Relaxed structures: In2Al2P3As

One point defect at a time was put into strained In2Al2P3As: P vacancy (next to 1 Al and 3 In); In vacancy (site 2 of 2). The perfect cell has 48 atoms. Its lattice was held, and the atoms relaxed.

In2Al2P3As (Cm), under +0.5% of biaxial strain in the (001) plane (on the ordered crystal's own axes), relaxed in PBEsol:
{"group": "Cm", "cell": {"a": 13.436, "b": 4.07, "c": 6.975, "beta": 100.21}, "sites": [["Al", "2a", 0.2516, 0, 0.7544], ["Al", "2a", 0.4952, 0.5, 0.9882], ["As", "2a", 0.0535, 0.5, 0.1702], ["In", "2a", 0.0015, 0.5, 0.5134], ["In", "2a", 0.2519, 0.5, 0.2449], ["P", "2a", 0.0719, 0, 0.708], ["P", "2a", 0.3093, 0, 0.4525], ["P", "2a", 0.3151, 0.5, 0.9186]]}

In2Al2P3As (Cm), under +0.5% of biaxial strain in the (001) plane (on the ordered crystal's own axes), relaxed in r2SCAN:
{"group": "Cm", "cell": {"a": 13.436, "b": 4.07, "c": 7.017, "beta": 100.01}, "sites": [["Al", "2a", 0.2517, 0, 0.7544], ["Al", "2a", 0.4955, 0.5, 0.9881], ["As", "2a", 0.0531, 0.5, 0.1696], ["In", "2a", 0.0017, 0.5, 0.5127], ["In", "2a", 0.2518, 0.5, 0.2449], ["P", "2a", 0.072, 0, 0.7084], ["P", "2a", 0.309, 0, 0.4532], ["P", "2a", 0.3153, 0.5, 0.9187]]}

A neutral P vacancy (next to 1 Al and 3 In) in In2Al2P3As (Cm), under +0.5% of biaxial strain in the (001) plane (on the ordered crystal's own axes), 48-atom cell, relaxed in PBEsol:
47
Lattice="7.0278 -4.2505 6.8558 -3.4873 -7.4361 -6.8558 9.3713 -3.5406 -6.8785" pbc="T T T"
In 4.716 -9.208 -10.19
P 4.672 -6.972 -8.996
P 5.986 -10.946 -8.864
Al 6.971 -6.368 -8.59
Al 8.24 -10.263 -8.549
P 9.414 -12.055 -7.442
P 1.318 -8.147 -7.402
P 8.222 -8.121 -7.442
Al 3.585 -7.446 -6.959
As 12.793 -13.13 -5.724
As 11.541 -9.263 -5.726
As 4.787 -9.212 -5.678
As 10.436 -5.351 -5.724
As 3.442 -5.337 -5.713
In 0.035 -8.505 -5.163
In 5.901 -4.592 -5.209
In 8.427 -12.135 -5.008
In 7.357 -8.602 -5.008
P -0.038 -6.391 -3.759
P 6.986 -6.377 -3.769
P 5.813 -2.504 -3.769
In 10.038 -9.718 -3.585
In 3.564 -9.527 -3.397
In 2.369 -5.662 -3.356
In 9.381 -5.66 -3.334
P 10.585 -7.545 -2.141
P 4.828 -11.297 -2.045
P 3.636 -7.404 -2.016
P 2.456 -3.51 -2.017
Al 12.834 -6.771 -1.734
Al 5.884 -6.688 -1.702
Al 4.724 -2.857 -1.702
Al 6.981 -10.644 -1.379
P 14.111 -8.484 -0.605
P 7.143 -8.428 -0.546
P 5.923 -4.585 -0.514
Al 2.28 -7.82 -0.125
Al 9.418 -7.754 -0.103
Al 1.097 -3.916 -0.125
Al 8.185 -3.9 -0.055
As 9.438 -5.617 1.178
In 5.878 -8.842 1.693
In 4.649 -4.971 1.696
P 5.813 -6.736 3.107
P 4.638 -2.857 3.107
In 8.246 -6.034 3.459
Al 6.981 -4.265 6.763

A neutral P vacancy (next to 1 Al and 3 In) in In2Al2P3As (Cm), under +0.5% of biaxial strain in the (001) plane (on the ordered crystal's own axes), 48-atom cell, relaxed in r2SCAN:
47
Lattice="7.0357 -4.2481 6.9075 -3.4952 -7.4385 -6.9075 9.3634 -3.543 -6.9143" pbc="T T T"
In 4.706 -9.21 -10.259
P 4.667 -6.979 -9.043
P 5.98 -10.948 -8.921
Al 8.233 -10.265 -8.603
Al 6.966 -6.369 -8.641
P 9.416 -12.055 -7.494
P 8.224 -8.119 -7.494
P 1.304 -8.148 -7.448
Al 3.573 -7.444 -7.004
As 12.782 -13.134 -5.755
As 11.543 -9.262 -5.768
As 10.425 -5.354 -5.755
As 3.432 -5.34 -5.75
As 4.768 -9.215 -5.721
In 0.027 -8.514 -5.189
In 5.892 -4.595 -5.233
In 8.425 -12.15 -5.053
In 7.346 -8.591 -5.053
P -0.046 -6.394 -3.782
P 6.977 -6.377 -3.779
P 5.805 -2.51 -3.779
In 10.045 -9.716 -3.618
In 3.565 -9.525 -3.422
In 2.369 -5.662 -3.383
In 9.38 -5.662 -3.352
P 10.585 -7.54 -2.135
P 4.819 -11.299 -2.046
P 3.636 -7.404 -2.028
P 2.457 -3.51 -2.028
Al 12.837 -6.771 -1.734
Al 5.883 -6.689 -1.709
Al 4.722 -2.857 -1.709
Al 6.946 -10.655 -1.328
P 14.106 -8.486 -0.591
P 7.139 -8.433 -0.54
P 5.931 -4.583 -0.517
Al 2.287 -7.818 -0.128
Al 9.418 -7.76 -0.097
Al 1.105 -3.914 -0.128
Al 8.193 -3.897 -0.052
As 9.429 -5.623 1.186
In 5.873 -8.838 1.719
In 4.657 -4.969 1.702
P 5.813 -6.73 3.135
P 4.641 -2.862 3.135
In 8.256 -6.032 3.485
Al 6.982 -4.265 6.819

A neutral In vacancy (site 2 of 2) in In2Al2P3As (Cm), under +0.5% of biaxial strain in the (001) plane (on the ordered crystal's own axes), 48-atom cell, spin-polarized, relaxed in PBEsol:
47
Lattice="7.0278 -4.2505 6.8558 -3.4873 -7.4361 -6.8558 9.3713 -3.5406 -6.8785" pbc="T T T"
In 4.712 -9.193 -10.2
P 5.971 -10.95 -8.868
P 4.814 -7.042 -8.863
Al 7.09 -6.349 -8.587
Al 8.243 -10.262 -8.54
P 9.487 -11.994 -7.407
P 1.235 -8.13 -7.397
P 8.316 -8.13 -7.407
Al 3.481 -7.454 -6.95
As 12.814 -13.128 -5.707
As 4.596 -9.247 -5.686
As 11.996 -9.125 -5.675
As 3.424 -5.342 -5.695
As 10.455 -5.341 -5.707
In 8.247 -12.376 -5.185
In 7.073 -8.502 -5.185
In 5.892 -4.595 -5.179
In 0.077 -8.571 -5.132
P 8.223 -10.268 -3.759
P -0.062 -6.398 -3.76
P 6.976 -6.393 -3.751
P 5.795 -2.497 -3.751
In 3.419 -9.64 -3.372
In 10.673 -9.526 -3.439
In 2.337 -5.672 -3.338
In 9.387 -5.674 -3.345
P 4.809 -11.302 -2.029
P 3.587 -7.454 -2.035
P 10.665 -7.407 -2.007
P 2.388 -3.495 -2.035
Al 7.078 -10.615 -1.691
Al 5.846 -6.764 -1.687
Al 12.943 -6.721 -1.731
Al 4.65 -2.815 -1.687
P 14.123 -8.481 -0.556
P 5.872 -4.601 -0.634
P 7.084 -8.489 -0.541
Al 9.328 -7.805 -0.094
Al 8.104 -3.924 -0.094
Al 2.358 -7.737 -0.032
Al 1.208 -3.942 -0.032
As 9.26 -5.694 1.17
In 5.876 -8.764 1.724
P 5.638 -6.581 3.011
P 4.578 -3.084 3.011
In 8.063 -6.02 3.484
Al 6.992 -4.261 6.767

A neutral In vacancy (site 2 of 2) in In2Al2P3As (Cm), under +0.5% of biaxial strain in the (001) plane (on the ordered crystal's own axes), 48-atom cell, spin-polarized, relaxed in r2SCAN:
47
Lattice="7.0357 -4.2481 6.9075 -3.4952 -7.4385 -6.9075 9.3634 -3.543 -6.9143" pbc="T T T"
In 4.708 -9.197 -10.27
P 5.984 -10.946 -8.931
P 4.809 -7.059 -8.899
Al 8.246 -10.261 -8.609
Al 7.072 -6.341 -8.636
P 9.457 -12.02 -7.469
P 8.277 -8.126 -7.469
P 1.242 -8.124 -7.445
Al 3.486 -7.459 -6.979
As 12.815 -13.135 -5.73
As 4.594 -9.248 -5.718
As 11.62 -9.239 -5.735
As 3.421 -5.343 -5.731
As 10.452 -5.334 -5.73
In 8.242 -12.381 -5.216
In 0.082 -8.576 -5.177
In 7.066 -8.5 -5.216
In 5.889 -4.596 -5.211
P 8.184 -10.28 -3.769
P -0.053 -6.396 -3.788
P 6.976 -6.395 -3.773
P 5.795 -2.495 -3.773
In 3.452 -9.634 -3.381
In 2.349 -5.668 -3.365
In 9.388 -5.671 -3.363
In 10.607 -9.546 -3.337
P 4.815 -11.301 -2.013
P 3.608 -7.443 -2.042
P 10.659 -7.394 -1.991
P 2.411 -3.492 -2.042
Al 7.07 -10.617 -1.684
Al 5.869 -6.78 -1.706
Al 12.94 -6.735 -1.729
Al 4.66 -2.789 -1.706
P 5.974 -4.57 -0.742
P 7.101 -8.487 -0.538
P 14.129 -8.479 -0.541
Al 2.344 -7.816 -0.083
Al 9.337 -7.795 -0.071
Al 1.153 -3.884 -0.083
Al 8.171 -3.904 -0.086
As 9.265 -5.692 1.19
In 5.885 -8.755 1.731
P 5.681 -6.589 3.071
P 4.61 -3.053 3.071
In 8.101 -6.005 3.526
Al 7.005 -4.257 6.829
